Computed properties of ZnCS3 (R-3c)

ZnCS3 was derived from ZnCO3 (R-3c) by replacing O by S.

Method
Structure relaxed by r2SCAN in the program VASP. Also run on that structure: the hybrid HSE06@PBE (GPAW). Relaxed separately: PBEsol (VASP) and the machine-learned potential MACE-MPA-0.

Computing times, on virtual CPUs of a shared server
Method | k-points | One run
r2SCAN (VASP) | 5×5×5 | not given
PBEsol (VASP) | 5×5×5 | not given
rSCAN (Quantum ESPRESSO) | 5×5×5 | 14 min on 2 CPUs
HSE06@PBE (GPAW) | 3×3×3 | not given
MACE-MPA-0 | n/a | under 1 s on 1 CPU
One run is the wall time to compute the 10-atom cell from scratch, at fixed geometry with those k-points, plus any analysis of its bands, orbitals and charges, which differs between methods.

A machine-learned potential finds that this structure, once disturbed, distorts and gains at least 91 meV per atom. The HSE06@PBE k-mesh misses a band edge, which was reached by a step of 0.25 eV along the r2SCAN bands. The formation energy's elemental references include diamond-cubic C and the S8 molecule. In PBEsol, the conduction edge lies off the points of symmetry and was only roughly located, which at times puts the electron mass 10% or more off. In r2SCAN, the valence edge lies off the points of symmetry and was only roughly located, which at times puts the hole mass 10% or more off.

Structure
data_ZnCS3
_symmetry_space_group_name_H-M 'R-3c'
_symmetry_Int_Tables_number 167
_cell_length_a 5.751
_cell_length_b 5.751
_cell_length_c 18.057
_cell_angle_alpha 90
_cell_angle_beta 90
_cell_angle_gamma 120
loop_
_atom_site_label
_atom_site_fract_x
_atom_site_fract_y
_atom_site_fract_z
C1 0 0 0.25
S1 0 0.704 0.25
Zn1 0 0 0

Zn has 6 S at 2.53 Å; C has 3 S at 1.70 Å.

Stability
At 0 K, PBEsol finds it unstable, with imaginary vibration at the zone centre (down to 56i cm⁻¹).

Properties
Property | r2SCAN | HSE06@PBE | PBEsol | MACE-MPA-0
Band gap (eV) | 0.77 | 1.39 | 0.46 | n/a
Formation energy (eV/atom) | −0.077 | n/a | −0.005 | 0.018
Volume per atom (Å³) | 17.24 | n/a | 16.71 | 17.68
Bulk modulus (GPa) | n/a | n/a | 66 | 60
Harmonic-mean electron mass (m_e) | 0.446 | n/a | 0.380 | n/a
Harmonic-mean hole mass (m_e) | 0.78 | n/a | 0.74 | n/a

In r2SCAN the gap is indirect; the valence edge is mainly S p; the conduction edge is mainly C p and S p.